Relaxed structures: WHfS2Se2

In WHfS2Se2, one Hf atom in 4 was replaced by Cr, Sb or Bi. All runs used one cell of 24 atoms, in which the atoms and the lattice relaxed.

WHfS2Se2 (P3m1), relaxed in rev-vdW-DF2 (VASP):
{"group": "P3m1", "cell": {"a": 3.403, "c": 12.621}, "sites": [["Hf", "1c", "2/3", "1/3", 0.7439], ["S", "1b", "1/3", "2/3", 0.6198], ["S", "1c", "2/3", "1/3", 0.1284], ["Se", "1b", "1/3", "2/3", 0.8847], ["Se", "1c", "2/3", "1/3", 0.3776], ["W", "1b", "1/3", "2/3", 0.2456]]}

Cr substituting for Hf in WHfS2Se2 (P3m1), 1 in 4, spin-polarized, relaxed in rev-vdW-DF2 (VASP):
{"group": "P3m1", "cell": {"a": 6.708, "c": 12.603}, "sites": [["Cr", "1a", 0, 0, 0.2516], ["Hf", "3d", 0.5013, 0.0026, 0.2591], ["S", "1a", 0, 0, 0.8725], ["S", "1c", "2/3", "1/3", 0.385], ["S", "3d", 0.0002, 0.5001, 0.8728], ["S", "3d", 0.1575, 0.3149, 0.3757], ["Se", "1a", 0, 0, 0.6206], ["Se", "1c", "2/3", "1/3", 0.1134], ["Se", "3d", 0.0002, 0.5001, 0.6206], ["Se", "3d", 0.1601, 0.3201, 0.1186], ["W", "1c", "2/3", "1/3", 0.7541], ["W", "3d", 0.1666, 0.3332, 0.7541]]}

Sb substituting for Hf in WHfS2Se2 (P3m1), 1 in 4, relaxed in rev-vdW-DF2 (VASP):
{"group": "P3m1", "cell": {"a": 6.824, "c": 12.689}, "sites": [["Hf", "3d", 0.0002, 0.5001, 0.264], ["S", "1a", 0, 0, 0.8705], ["S", "1c", "2/3", "1/3", 0.3855], ["S", "3d", 0.1695, 0.3391, 0.3832], ["S", "3d", 0.5004, 0.0008, 0.87], ["Sb", "1a", 0, 0, 0.2337], ["Se", "1a", 0, 0, 0.6229], ["Se", "1c", "2/3", "1/3", 0.123], ["Se", "3d", 0.0002, 0.5001, 0.6226], ["Se", "3d", 0.1844, 0.3688, 0.11], ["W", "1c", "2/3", "1/3", 0.7536], ["W", "3d", 0.1667, 0.3334, 0.7539]]}

Bi substituting for Hf in WHfS2Se2 (P3m1), 1 in 4, relaxed in rev-vdW-DF2 (VASP):
{"group": "P3m1", "cell": {"a": 6.84, "c": 12.746}, "sites": [["Bi", "1a", 0, 0, 0.2414], ["Hf", "3d", 0.0008, 0.5004, 0.2626], ["S", "1a", 0, 0, 0.8695], ["S", "1c", "2/3", "1/3", 0.3833], ["S", "3d", 0.1772, 0.3544, 0.3861], ["S", "3d", 0.5003, 0.0005, 0.8691], ["Se", "1a", 0, 0, 0.6232], ["Se", "1c", "2/3", "1/3", 0.121], ["Se", "3d", 0.1866, 0.3732, 0.1079], ["Se", "3d", 0.5001, 0.0003, 0.6233], ["W", "1c", "2/3", "1/3", 0.7536], ["W", "3d", 0.1667, 0.3333, 0.7536]]}
